Relaxed structures: SnGe3

In SnGe3, every Sn atom was replaced by Si or Pb. Each began in the structure of SnGe3, and the atoms and the lattice relaxed within its symmetry.

SiGe3 (P63mc), relaxed in PBE (VASP):
{"group": "P6_3mc", "cell": {"a": 4.002, "c": 13.152}, "sites": [["Ge", "2a", 0, 0, 0.0931], ["Ge", "2a", 0, 0, 0.4043], ["Ge", "2b", "1/3", "2/3", 0.6585], ["Si", "2b", "1/3", "2/3", 0.8442]]}

PbGe3 (P63mc), held on the lattice of SnGe3, relaxed in PBE (VASP):
{"group": "P6_3mc", "cell": {"a": 4.229, "c": 13.893}, "sites": [["Ge", "2a", 0, 0, 0.0937], ["Ge", "2a", 0, 0, 0.4183], ["Ge", "2b", "1/3", "2/3", 0.6456], ["Pb", "2b", "1/3", "2/3", 0.8424]]}
